Crystal record: Y3Sc4N7 (I4mm)

The starting structure is that of ScN (Fm-3m), with 3/7 of the Sc replaced by Y in one ordered arrangement.

Structure relaxed by r2SCAN in our DFT code. Relaxed separately: PBEsol (our DFT code) and the machine-learned potential SevenNet-l3i5+D3(BJ).

Computing times, on virtual CPUs of a shared AMD EPYC server
Method | k-points | One run
r2SCAN (our DFT code) | 7×7×7 | 88 s on 1 CPU
r2SCAN (VASP) | 7×7×7 | not given
PBEsol (our DFT code) | 7×7×7 | 49 s on 1 CPU
r2SCAN+D3(BJ) (our DFT code) | 7×7×7 | 66 s on 1 CPU
HSE06 (our DFT code) | 4×4×4 | 70 s on 2 CPUs
SevenNet-l3i5+D3(BJ) | n/a | under 1 s on 1 CPU
One run is the wall time to compute the 14-atom cell from scratch, at fixed geometry with those k-points, plus any analysis of its bands, orbitals and charges, which differs between methods. Semilocal runs correct the energies, forces and stresses of HSE06 (our DFT code) for a coarse k-mesh, and a single run's time leaves them out.

Tetragonal, I4mm (No. 107), with a = 3.325 Å, c = 32.661 Å
N 2a (0, 0, 0.0697), 2a (0, 0, 0.6401), 2a (0, 0, 0.2196), 2a (0, 0, 0.7909), 2a (0, 0, 0.3578), 2a (0, 0, 0.9244), 2a (0, 0, 0.4976)
Sc 2a (0, 0, 0.5695), 2a (0, 0, 0.2906), 2a (0, 0, 0.8577), 2a (0, 0, 0.4248)
Y 2a (0, 0, 0.9973), 2a (0, 0, 0.1412), 2a (0, 0, 0.7187)

Y has 6 N at 2.34 to 2.57 Å; Sc has 6 N at 2.18 to 2.38 Å.

At 0 K, PBEsol finds no imaginary vibration at the zone centre.

Property | Method and value
Formation energy (eV/atom) | r2SCAN gives −2.029, PBEsol gives −1.903, SevenNet-l3i5+D3(BJ) gives −1.939
Bulk modulus (GPa) | PBEsol gives 186, SevenNet-l3i5+D3(BJ) gives 182
Shear modulus (GPa) | PBEsol gives 141, SevenNet-l3i5+D3(BJ) gives 127